Relaxed structures: In3Al2N5

In In3Al2N5, every In atom was replaced by Ga or Sb. Each began in the structure of In3Al2N5, and the atoms and the lattice relaxed within its symmetry.

In3Al2N5 (I-4m2), relaxed in LDA (CP2K):
{"group": "I-4m2", "cell": {"a": 3.329, "c": 23.54}, "sites": [["Al", "4e", 0, 0, 0.2092], ["In", "2a", 0, 0, 0], ["In", "4e", 0, 0, 0.3878], ["N", "2d", 0, 0.5, 0.75], ["N", "4f", 0, 0.5, 0.169], ["N", "4f", 0, 0.5, 0.5561]]}

Ga3Al2N5 (I-4m2), relaxed in HSE06 (our DFT code):
{"group": "I-4m2", "cell": {"a": 3.146, "c": 22.181}, "sites": [["Al", "4e", 0, 0, 0.2981], ["Ga", "2b", 0, 0, 0.5], ["Ga", "4e", 0, 0, 0.1026], ["N", "2c", 0, 0.5, 0.25], ["N", "4f", 0, 0.5, 0.0513], ["N", "4f", 0, 0.5, 0.6543]]}

Ga3Al2N5 (I-4m2), relaxed in LDA (CP2K):
{"group": "I-4m2", "cell": {"a": 3.129, "c": 22.05}, "sites": [["Al", "4e", 0, 0, 0.2979], ["Ga", "2b", 0, 0, 0.5], ["Ga", "4e", 0, 0, 0.1029], ["N", "2c", 0, 0.5, 0.25], ["N", "4f", 0, 0.5, 0.0514], ["N", "4f", 0, 0.5, 0.6547]]}

Sb3Al2N5 (I-4m2), unstable to distortion according to a learned potential, relaxed in PBEsol (our DFT code):
{"group": "I-4m2", "cell": {"a": 3.189, "c": 28.709}, "sites": [["Al", "4e", 0, 0, 0.2867], ["N", "2c", 0, 0.5, 0.25], ["N", "4f", 0, 0.5, 0.0426], ["N", "4f", 0, 0.5, 0.6775], ["Sb", "2b", 0, 0, 0.5], ["Sb", "4e", 0, 0, 0.1239]]}

Sb3Al2N5 (I-4m2), unstable to distortion according to a learned potential, relaxed in HSE06 (our DFT code):
{"group": "I-4m2", "cell": {"a": 3.183, "c": 28.765}, "sites": [["Al", "4e", 0, 0, 0.2134], ["N", "2d", 0, 0.5, 0.75], ["N", "4f", 0, 0.5, 0.1777], ["N", "4f", 0, 0.5, 0.5415], ["Sb", "2a", 0, 0, 0], ["Sb", "4e", 0, 0, 0.3753]]}

Sb3Al2N5 (I-4m2), unstable to distortion according to a learned potential, relaxed in LDA (CP2K):
{"group": "I-4m2", "cell": {"a": 3.173, "c": 28.689}, "sites": [["Al", "4e", 0, 0, 0.2862], ["N", "2c", 0, 0.5, 0.25], ["N", "4f", 0, 0.5, 0.0429], ["N", "4f", 0, 0.5, 0.6786], ["Sb", "2b", 0, 0, 0.5], ["Sb", "4e", 0, 0, 0.1245]]}

Sb3Al2N5 (I-4m2), held on the lattice of In3Al2N5, relaxed in r2SCAN (our DFT code):
{"group": "I-4m2", "cell": {"a": 3.348, "c": 23.766}, "sites": [["Al", "4e", 0, 0, 0.2142], ["N", "2d", 0, 0.5, 0.75], ["N", "4f", 0, 0.5, 0.1773], ["N", "4f", 0, 0.5, 0.5773], ["Sb", "2a", 0, 0, 0], ["Sb", "4e", 0, 0, 0.3786]]}

Sb3Al2N5 (I-4m2), held on the lattice of In3Al2N5, relaxed in PBEsol (our DFT code):
{"group": "I-4m2", "cell": {"a": 3.352, "c": 23.64}, "sites": [["Al", "4e", 0, 0, 0.284], ["N", "2c", 0, 0.5, 0.25], ["N", "4f", 0, 0.5, 0.066], ["N", "4f", 0, 0.5, 0.6798], ["Sb", "2b", 0, 0, 0.5], ["Sb", "4e", 0, 0, 0.1203]]}

Sb3Al2N5 (I-4m2), held on the lattice of In3Al2N5, relaxed in HSE06 (our DFT code):
{"group": "I-4m2", "cell": {"a": 3.347, "c": 23.619}, "sites": [["Al", "4e", 0, 0, 0.2862], ["N", "2c", 0, 0.5, 0.25], ["N", "4f", 0, 0.5, 0.0788], ["N", "4f", 0, 0.5, 0.6764], ["Sb", "2b", 0, 0, 0.5], ["Sb", "4e", 0, 0, 0.1213]]}

Sb3Al2N5 (I-4m2), held on the lattice of In3Al2N5, relaxed in LDA (CP2K):
{"group": "I-4m2", "cell": {"a": 3.329, "c": 23.535}, "sites": [["Al", "4e", 0, 0, 0.2828], ["N", "2c", 0, 0.5, 0.25], ["N", "4f", 0, 0.5, 0.0651], ["N", "4f", 0, 0.5, 0.6824], ["Sb", "2b", 0, 0, 0.5], ["Sb", "4e", 0, 0, 0.1212]]}
